Tl4IrS4 (C2/m)

This crystal was derived from Cs4IrO4 (C2/m) by replacing O by S, then replacing Cs by Tl.

Method
We optimised the atoms and lattice with plane-wave PBEsol in our DFT code, keeping the symmetry. For comparison we relaxed it with the hybrid HSE06 (our DFT code) and the machine-learned potential MACE-MPA-0.

Computing times, on virtual CPUs of a shared AMD EPYC server
Method | k-points | One run
PBEsol (our DFT code) | 5×5×4 | 27 s on 1 CPU
r2SCAN (our DFT code) | 5×5×4 | 28 s on 1 CPU
TASK (VASP) | 5×5×4 | not given
HSE06 (our DFT code) | 5×5×4 | 84 s on 2 CPUs
MACE-MPA-0 | n/a | under 1 s on 1 CPU
One run is the wall time to compute the 9-atom cell from scratch, at fixed geometry with those k-points, plus any analysis of its bands, orbitals and charges, which differs between methods.

The cell's proportions changed by 25% as it relaxed. A machine-learned potential finds that this structure, once disturbed, distorts and gains at least 32 meV per atom. The formation energy's elemental references include the S8 molecule. HSE06 tends to make a metal's bands too wide and its moments too large, so a GGA is often nearer to measurement. The density of states is a broadened average over interpolated bands, and can be 20% or more from the value at the Fermi level itself. A review of the runs doubts the band gap from r2SCAN (our DFT code), TASK (VASP) and HSE06 (our DFT code), as a missing or small moment may come from starting with too little spin, or none.

Structure
data_Tl4IrS4
_symmetry_space_group_name_H-M 'C2/m'
_symmetry_Int_Tables_number 12
_cell_length_a 10.513
_cell_length_b 7.035
_cell_length_c 5.473
_cell_angle_alpha 90
_cell_angle_beta 98.56
_cell_angle_gamma 90
loop_
_atom_site_label
_atom_site_fract_x
_atom_site_fract_y
_atom_site_fract_z
S1 0.1127 0.232 0.2481
Tl1 0.1689 0 0.6609
Tl2 0.3872 0 0.2196
Ir1 0 0 0

Properties
Property | PBEsol | HSE06 | MACE-MPA-0
Formation energy (eV/atom) | −0.242 | −0.224 | −0.206
Volume per atom (Å³) | 22.24 | 22.89 | 25.44
Bulk modulus (GPa) | 51 | n/a | n/a
Density of states at E_F (states/eV per atom) | 0.46 | 0.35 | n/a
Shear modulus (GPa) | 10 | n/a | n/a
Debye temperature from elasticity (K) | 123 | n/a | n/a

It has no band gap in PBEsol, and the states at the Fermi level are mainly S p and Ir d. It has none in HSE06 either.

Stability
At 0 K, PBEsol finds no imaginary vibration at the zone centre, though r2SCAN in our DFT code finds it unstable against strain.